Relaxed structures: CdO

Biaxial strain was applied to CdO in the (0001) plane. Positive strain is tensile. The atoms and the rest of the lattice relaxed, so that the only stress is the imposed one.

CdO (P63mc), relaxed in WC (GPAW):
{"group": "P6_3mc", "cell": {"a": 3.622, "c": 5.653}, "sites": [["Cd", "2b", "1/3", "2/3", 0.9951], ["O", "2b", "1/3", "2/3", 0.3852]]}

CdO (P63mc), -1% biaxial strain in the (0001) plane, relaxed in PBEsol (VASP):
{"group": "P6_3mc", "cell": {"a": 3.601, "c": 5.78}, "sites": [["Cd", "2b", "1/3", "2/3", 0.9994], ["O", "2b", "1/3", "2/3", 0.3809]]}

CdO (P63mc), +1% biaxial strain in the (0001) plane, relaxed in PBEsol (VASP):
{"group": "P6_3mc", "cell": {"a": 3.674, "c": 5.577}, "sites": [["Cd", "2b", "1/3", "2/3", 0.9905], ["O", "2b", "1/3", "2/3", 0.3898]]}

CdO (P63mc), +2% biaxial strain in the (0001) plane, relaxed in PBEsol (VASP):
{"group": "P6_3mc", "cell": {"a": 3.71, "c": 5.433}, "sites": [["Cd", "2b", "1/3", "2/3", 0.9838], ["O", "2b", "1/3", "2/3", 0.3965]]}

CdO (P63mc), +2% biaxial strain in the (0001) plane, relaxed in WC (GPAW):
{"group": "P6_3mc", "cell": {"a": 3.694, "c": 5.394}, "sites": [["Cd", "2b", "1/3", "2/3", 0.983], ["O", "2b", "1/3", "2/3", 0.3973]]}

CdO (P63mc), +2% biaxial strain in the (0001) plane, relaxed in r2SCAN (VASP):
{"group": "P6_3mc", "cell": {"a": 3.739, "c": 5.286}, "sites": [["Cd", "2b", "1/3", "2/3", 0.9747], ["O", "2b", "1/3", "2/3", 0.4056]]}

CdO (P63mc), +2% biaxial strain in the (0001) plane, other dimensions held, relaxed in PBEsol (VASP):
{"group": "P6_3mc", "cell": {"a": 3.71, "c": 5.687}, "sites": [["Cd", "2b", "1/3", "2/3", 0.9928], ["O", "2b", "1/3", "2/3", 0.3875]]}
